KBe2BO3H2 (R32)

KBe2BO3H2 was derived from KBe2BO3F2 (R32) by replacing F by H.

How was it computed?
We optimised the atoms and lattice with plane-wave PBE in VASP, keeping the symmetry. We then ran the hybrid HSE06@PBE (GPAW) on the result. For comparison we relaxed it with the machine-learned potential SevenNet-l3i5.

Computing times, on virtual CPUs of a shared server
Method | k-points | One run
PBE (VASP) | 6×6×6 | not given
HSE06@PBE (GPAW) | 4×4×4 | 6.8 min on 2 CPUs
SevenNet-l3i5 | n/a | 1.2 s on 1 CPU
One run is the wall time to compute the 9-atom cell from scratch, at fixed geometry with those k-points, plus any analysis of its bands, orbitals and charges, which differs between methods.

What does the calculation predict?
Property | Method and value
Band gap (eV) | PBE gives 4.81, HSE06@PBE gives 5.99
Formation energy (eV/atom) | PBE gives −1.742, SevenNet-l3i5 gives −1.754
Volume per atom (Å³) | PBE gives 11.81, SevenNet-l3i5 gives 12.29
Bulk modulus (GPa) | SevenNet-l3i5 gives 58
Harmonic-mean electron mass (m_e) | PBE gives 0.754
Harmonic-mean hole mass (m_e) | PBE gives 2.23

In PBE the gap is indirect.

What is known of its stability?
At 0 K, SevenNet-l3i5 finds no imaginary vibration in a supercell of 72 atoms.

Where are the atoms?
The crystal is trigonal (R32). Its primitive cell in extended XYZ format, in Å:
9
Lattice="-2.2327 3.8671 0 2.2327 3.8671 0 2.2327 -1.289 -6.1538" pbc="T T T"
Be 0 2.578 -2.486
Be 2.233 3.867 -3.667
B 2.233 1.289 -3.077
O 0.69 3.96 -3.077
O 2.923 2.485 -3.077
O 0.852 1.289 -3.077
H 0 2.578 -1.032
H 2.233 3.867 -5.122
K 0 0 0

K has 6 H at 2.78 Å; Be has 1 H at 1.45 and 3 O at 1.65 Å; B has 3 O at 1.38 Å.